Monoclinic Ga2Al8P4SbAs5 from first principles

This crystal was derived from GaAl4P2As3 (Imm2; itself made from AlAs by substitution) by replacing 16.7% of the As by Sb in an ordered pattern.

Method
VASP relaxed the cell in HSE06, with PBE PAW potentials (Al, P, Ga_d, As, Sb_GW), a 450 eV cutoff, Gaussian smearing of 0.02 eV, 25% exact exchange screened at 0.2 1/Å, and energies, forces and stresses corrected to twice the k-points along each axis by r2SCAN's change. A copy was also relaxed with r2SCAN (VASP).

Computing times, on virtual CPUs of a shared Intel Xeon server
Method | k-points | One run
HSE06 (VASP) | 2×2×2 | 5.7 min on 12 CPUs
r2SCAN (VASP) | 4×4×4 | 3.6 min on 4 CPUs
B3LYP (VASP) | 2×2×2 | 5.6 min on 6 CPUs
One run is the wall time to compute the 20-atom cell from scratch, at fixed geometry with those k-points, plus any analysis of its bands, orbitals and charges, which differs between methods. Semilocal runs correct the energies, forces and stresses of HSE06 (VASP) for a coarse k-mesh, and a single run's time leaves them out.

Spin-orbit coupling is left out of the properties listed below, though the crystal holds Sb. The formation energy's elemental references include orthorhombic P. The HSE06 k-mesh is coarse, which can put its gap about 0.1 eV off.

Structure
data_Ga2Al8P4SbAs5
_symmetry_space_group_name_H-M 'C2'
_symmetry_Int_Tables_number 5
_cell_length_a 5.629
_cell_length_b 28.194
_cell_length_c 5.628
_cell_angle_alpha 90
_cell_angle_beta 90.01
_cell_angle_gamma 90
loop_
_atom_site_label
_atom_site_fract_x
_atom_site_fract_y
_atom_site_fract_z
Al1 0.2475 0.2503 0.2532
Al2 0.2398 0.6559 0.2396
Al3 0.2616 0.047 0.2381
Al4 0.2501 0.8512 0.2475
P1 0 0.703 0.5
P2 0 0.2032 0
P3 0 0.8974 0.5
P4 0 0.3989 0
Ga1 0.2527 0.4456 0.2536
Sb1 0 0.1012 0.5
As1 0 0.6017 0
As2 0 0.4966 0.5
As3 0 0.9964 0
As4 0 0.3014 0.5
As5 0 0.8 0

Properties
Band gap (eV): HSE06 gives 1.86, r2SCAN gives 1.52
Formation energy (eV/atom): HSE06 gives −0.578, r2SCAN gives −0.575
Volume per atom (Å³): HSE06 gives 22.33, r2SCAN gives 22.43
Harmonic-mean electron mass (m_e): r2SCAN gives 0.392

In HSE06 the valence edge is mainly As p and Sb p. The hybrid B3LYP in the program VASP disagrees on the band gap, giving 2.43 eV. PBEsol in the program VASP disagrees on the formation energy, giving −0.406 eV/atom.

Stability
Its HSE06 energy of mixing from GaAl4P2As3 and GaAl4P2Sb3 in the Imm2 structure is +9 meV/atom.